Relaxed structures: Be3ZnS2Se2

One point defect at a time was put into Be3ZnS2Se2: Se-on-Be antisite (site 2 of 2); Zn interstitial. The perfect cell has 32 atoms. Its lattice was held, and the atoms relaxed.

Be3ZnS2Se2 (Cmm2), relaxed in HSE06:
{"group": "Cmm2", "cell": {"a": 7.265, "b": 7.291, "c": 5.143}, "sites": [["Be", "2b", 0, 0.5, 0.9862], ["Be", "4c", 0.25, 0.25, 0.513], ["S", "4e", 0, 0.2644, 0.7373], ["Se", "4d", 0.2377, 0.5, 0.2638], ["Zn", "2a", 0, 0, 0.9854]]}

A neutral Se-on-Be antisite (site 2 of 2) in Be3ZnS2Se2 (Cmm2), 32-atom cell, relaxed in HSE06:
32
Lattice="0 7.2654 5.1434 0 -7.2654 5.1434 7.2909 0 -5.1434" pbc="T T T"
Be 5.499 -1.741 -2.421
S 5.569 -3.607 -1.304
S 1.929 -0.009 -1.308
S 5.332 0.064 -1.32
Be 3.647 0.012 -0.08
Zn 3.685 -3.603 -0.009
Se 3.715 1.711 1.329
Se 3.584 -1.675 1.351
Se 3.707 5.59 1.351
Se 0 -1.817 1.586
Be 5.415 -5.493 2.529
Be 1.876 1.773 2.529
Be 5.425 -1.706 2.552
Be 1.791 -1.741 2.723
Be 1.859 -5.443 2.755
Be 5.432 1.823 2.755
S 5.276 -3.612 3.503
S 2.015 3.653 3.503
S 1.722 -3.607 3.839
S 5.361 -0.009 3.836
S 1.959 0.064 3.824
Se 0 3.128 4.603
Zn 0 0.025 5.044
Be 0 -3.632 5.083
Zn 3.606 -3.603 5.134
Be 3.644 0.012 5.063
Zn 0 7.172 5.145
Se 0 -5.359 6.465
Se 0 -1.892 6.486
Se 3.576 1.711 6.472
Se 0 1.713 6.769
Be 1.866 -1.706 7.696

A neutral Se-on-Be antisite (site 2 of 2) in Be3ZnS2Se2 (Cmm2), 32-atom cell, relaxed in PBEsol:
32
Lattice="0 7.2245 5.1136 0 -7.2245 5.1136 7.2469 0 -5.1136" pbc="T T T"
Be 5.468 -1.736 -2.411
S 5.539 -3.582 -1.298
S 1.905 0.001 -1.3
S 5.308 0.058 -1.313
Be 3.623 0.012 -0.086
Zn 3.679 -3.58 -0.002
Se 3.56 -1.664 1.342
Se 3.687 1.702 1.317
Se 3.687 5.56 1.342
Se 0 -1.839 1.544
Be 5.389 -5.455 2.532
Be 5.392 -1.699 2.55
Be 1.858 1.769 2.532
Be 1.857 -5.4 2.736
Be 1.779 -1.736 2.703
Be 5.39 1.825 2.736
S 5.193 -3.586 3.489
S 2.054 3.639 3.489
S 1.708 -3.582 3.816
S 5.342 0.001 3.813
S 1.939 0.058 3.801
Se 0 3.101 4.568
Zn 0 0.011 5.009
Be 3.623 0.012 5.028
Be 0 -3.613 5.056
Zn 3.568 -3.58 5.111
Zn 0 7.135 5.119
Se 0 -5.331 6.432
Se 3.559 1.702 6.431
Se 0 -1.885 6.455
Se 0 1.702 6.711
Be 1.855 -1.699 7.663

A neutral Se-on-Be antisite (site 2 of 2) in Be3ZnS2Se2 (Cmm2), 32-atom cell, relaxed in r2SCAN:
32
Lattice="0 7.271 5.1489 0 -7.271 5.1489 7.2893 0 -5.1489" pbc="T T T"
Be 5.501 -1.742 -2.43
S 5.565 -3.609 -1.304
S 1.92 -0.006 -1.307
S 5.339 0.061 -1.318
Be 3.647 0.013 -0.082
Zn 3.692 -3.605 -0.008
Se 3.585 -1.682 1.347
Se 3.712 1.719 1.323
Se 3.705 5.589 1.347
Se 0 -1.811 1.575
Be 5.413 -5.493 2.538
Be 1.876 1.778 2.538
Be 5.422 -1.712 2.561
Be 1.789 -1.742 2.719
Be 1.861 -5.443 2.754
Be 5.428 1.828 2.754
S 5.249 -3.614 3.519
S 2.041 3.657 3.518
S 1.724 -3.609 3.845
S 5.37 -0.007 3.842
S 1.95 0.061 3.831
Se 0 3.128 4.612
Zn 0 0.015 5.049
Be 0 -3.636 5.091
Zn 3.597 -3.605 5.141
Be 3.643 0.013 5.067
Zn 0 7.184 5.151
Se 0 -5.366 6.47
Se 0 -1.893 6.495
Se 3.577 1.719 6.472
Se 0 1.705 6.765
Be 1.867 -1.712 7.71

A neutral Zn interstitial in Be3ZnS2Se2 (Cmm2), 32-atom cell, relaxed in HSE06:
33
Lattice="0 7.2654 5.1434 0 -7.2654 5.1434 7.2909 0 -5.1434" pbc="T T T"
Be 5.421 -1.67 -2.421
Be 5.396 1.819 -2.367
S 1.933 0.021 -1.261
S 5.545 3.63 -1.289
S 5.242 0.078 -1.244
Zn 3.636 -3.606 0.008
Be 3.6 0.036 0.019
Se 3.676 -5.525 1.398
Se 3.672 -1.702 1.419
Se 3.615 1.74 1.398
Se 3.619 5.564 1.419
Se 0 1.694 1.639
Be 5.508 1.728 2.56
Be 1.87 -1.67 2.722
Be 5.44 -1.786 2.793
Be 1.895 1.819 2.776
Be 1.851 5.48 2.793
Be 0 -2.755 3.288
S 1.782 -3.734 3.7
S 5.509 3.531 3.7
S 5.357 0.021 3.882
S 2.049 0.078 3.899
S 1.746 3.63 3.854
Zn 0 -0.86 4.53
Be 0 3.471 5.085
Zn 3.655 -3.606 5.152
Be 3.691 0.036 5.162
Zn 0 -3.622 5.461
Se 0 1.716 6.414
Se 0 5.258 6.405
Se 0 -1.681 6.821
Be 1.783 1.728 7.703
Zn 0 0.038 10.233

A neutral Zn interstitial in Be3ZnS2Se2 (Cmm2), 32-atom cell, relaxed in PBEsol:
33
Lattice="0 7.2245 5.1136 0 -7.2245 5.1136 7.2469 0 -5.1136" pbc="T T T"
Be 5.406 -1.66 -2.395
Be 5.361 1.816 -2.352
S 1.919 0.021 -1.254
S 5.51 3.616 -1.282
S 5.219 0.086 -1.225
Zn 3.61 -3.58 0.008
Be 3.576 0.036 0.025
Se 3.652 -5.486 1.39
Se 3.641 -1.693 1.415
Se 3.595 1.738 1.39
Se 3.606 5.531 1.415
Se 0 1.68 1.627
Be 5.477 1.717 2.552
Be 1.841 -1.66 2.719
Be 5.406 -1.777 2.77
Be 1.886 1.816 2.761
Be 1.841 5.448 2.77
Be 0 -2.76 3.262
S 1.781 -3.718 3.697
S 5.466 3.506 3.697
S 1.737 3.616 3.831
S 5.328 0.021 3.859
S 2.028 0.086 3.888
Zn 0 -0.874 4.471
Zn 3.637 -3.58 5.122
Be 3.671 0.036 5.138
Be 0 3.447 5.051
Zn 0 -3.611 5.423
Se 0 1.692 6.371
Se 0 5.231 6.354
Se 0 -1.662 6.755
Be 1.769 1.717 7.665
Zn 0 0.04 10.166

A neutral Zn interstitial in Be3ZnS2Se2 (Cmm2), 32-atom cell, relaxed in r2SCAN:
33
Lattice="0 7.271 5.1489 0 -7.271 5.1489 7.2893 0 -5.1489" pbc="T T T"
Be 5.427 -1.661 -2.412
Be 5.395 1.823 -2.372
S 1.924 0.017 -1.26
S 5.538 3.635 -1.289
S 5.249 0.086 -1.236
Zn 3.629 -3.607 0.012
Be 3.598 0.037 0.021
Zn 3.66 3.664 0.012
Se 3.673 -5.521 1.397
Se 3.665 -1.708 1.42
Se 3.616 1.75 1.397
Se 3.624 5.563 1.42
Se 0 1.695 1.627
Be 5.509 1.73 2.568
Be 1.863 -1.661 2.737
Be 5.443 -1.789 2.786
Be 1.894 1.823 2.777
Be 1.846 5.482 2.786
Be 0 -2.758 3.287
S 1.786 -3.74 3.727
S 5.504 3.531 3.727
S 5.365 0.017 3.889
S 2.04 0.086 3.913
S 1.752 3.635 3.86
Zn 0 -0.883 4.508
Be 0 3.472 5.091
Be 3.691 0.037 5.17
Zn 0 -3.638 5.456
Se 0 1.719 6.426
Se 0 5.266 6.404
Se 0 -1.692 6.798
Be 1.78 1.73 7.717
Zn 0 0.035 10.243
